Relaxed structures: SiO2

Biaxial strain was applied to SiO2 in the (010) plane. Positive strain is tensile. The atoms and the rest of the lattice relaxed, so that the only stress is the imposed one.

SiO2 (C2/c), relaxed in AM05 (VASP):
{"group": "C2/c", "cell": {"a": 8.93, "b": 5.057, "c": 8.993, "beta": 111.19}, "sites": [["O", "4c", 0.25, 0.25, 0], ["O", "4e", 0, 0.0958, 0.75], ["O", "8f", 0.2084, 0.4318, 0.7112], ["Si", "8f", 0.1877, 0.1794, 0.8128]]}

SiO2 (C2/c), -1.6% biaxial strain in the (010) plane, relaxed in PBE (GPAW):
{"group": "C2/c", "cell": {"a": 8.809, "b": 4.972, "c": 8.834, "beta": 112.05}, "sites": [["O", "4c", 0.25, 0.25, 0], ["O", "4e", 0, 0.0333, 0.75], ["O", "8f", 0.1952, 0.3903, 0.6925], ["Si", "8f", 0.1885, 0.1438, 0.813]]}

SiO2 (C2/c), -1.6% biaxial strain in the (010) plane, relaxed in AM05 (VASP):
{"group": "C2/c", "cell": {"a": 8.787, "b": 5.02, "c": 8.849, "beta": 111.18}, "sites": [["O", "4c", 0.25, 0.25, 0], ["O", "4e", 0, 0.0649, 0.75], ["O", "8f", 0.2018, 0.4118, 0.7025], ["Si", "8f", 0.1883, 0.1619, 0.8128]]}

SiO2 (C2/c), -0.8% biaxial strain in the (010) plane, relaxed in PBE (GPAW):
{"group": "C2/c", "cell": {"a": 8.88, "b": 4.984, "c": 8.906, "beta": 112.05}, "sites": [["O", "4c", 0.25, 0.25, 0], ["O", "4e", 0, 0.0452, 0.75], ["O", "8f", 0.1977, 0.398, 0.6958], ["Si", "8f", 0.1881, 0.1506, 0.813]]}

SiO2 (C2/c), -0.8% biaxial strain in the (010) plane, relaxed in AM05 (VASP):
{"group": "C2/c", "cell": {"a": 8.858, "b": 5.037, "c": 8.921, "beta": 111.18}, "sites": [["O", "4c", 0.25, 0.25, 0], ["O", "4e", 0, 0.0796, 0.75], ["O", "8f", 0.2049, 0.4213, 0.7066], ["Si", "8f", 0.188, 0.1702, 0.8128]]}

SiO2 (C2/c), +0.8% biaxial strain in the (010) plane, relaxed in PBE (GPAW):
{"group": "C2/c", "cell": {"a": 9.024, "b": 5.015, "c": 9.05, "beta": 112.05}, "sites": [["O", "4c", 0.25, 0.25, 0], ["O", "4e", 0, 0.0724, 0.75], ["O", "8f", 0.2035, 0.4152, 0.7032], ["Si", "8f", 0.1875, 0.1658, 0.8129]]}

SiO2 (C2/c), +0.8% biaxial strain in the (010) plane, relaxed in AM05 (VASP):
{"group": "C2/c", "cell": {"a": 9.001, "b": 5.077, "c": 9.065, "beta": 111.18}, "sites": [["O", "4c", 0.25, 0.25, 0], ["O", "4e", 0, 0.1136, 0.75], ["O", "8f", 0.2121, 0.4435, 0.7163], ["Si", "8f", 0.1875, 0.1894, 0.8128]]}

SiO2 (C2/c), +1.6% biaxial strain in the (010) plane, relaxed in PBE (GPAW):
{"group": "C2/c", "cell": {"a": 9.095, "b": 5.033, "c": 9.122, "beta": 112.05}, "sites": [["O", "4c", 0.25, 0.25, 0], ["O", "4e", 0, 0.0875, 0.75], ["O", "8f", 0.2066, 0.425, 0.7074], ["Si", "8f", 0.1872, 0.1743, 0.8129]]}

SiO2 (C2/c), +1.6% biaxial strain in the (010) plane, relaxed in AM05 (VASP):
{"group": "C2/c", "cell": {"a": 9.073, "b": 5.1, "c": 9.137, "beta": 111.18}, "sites": [["O", "4c", 0.25, 0.25, 0], ["O", "4e", 0, 0.1348, 0.75], ["O", "8f", 0.2163, 0.4587, 0.7228], ["Si", "8f", 0.1872, 0.2019, 0.8128]]}

SiO2 (C2/c), +1.6% biaxial strain in the (010) plane, other dimensions held, relaxed in PBE (GPAW):
{"group": "C2/c", "cell": {"a": 9.095, "b": 5.0, "c": 9.122, "beta": 112.05}, "sites": [["O", "4c", 0.25, 0.25, 0], ["O", "4e", 0, 0.0822, 0.75], ["O", "8f", 0.2054, 0.4212, 0.7056], ["Si", "8f", 0.1871, 0.1712, 0.8132]]}

SiO2 (C2/c), +1.6% biaxial strain in the (010) plane, other dimensions held, relaxed in AM05 (VASP):
{"group": "C2/c", "cell": {"a": 9.073, "b": 5.057, "c": 9.137, "beta": 111.18}, "sites": [["O", "4c", 0.25, 0.25, 0], ["O", "4e", 0, 0.126, 0.75], ["O", "8f", 0.214, 0.4534, 0.7201], ["Si", "8f", 0.187, 0.1971, 0.8131]]}
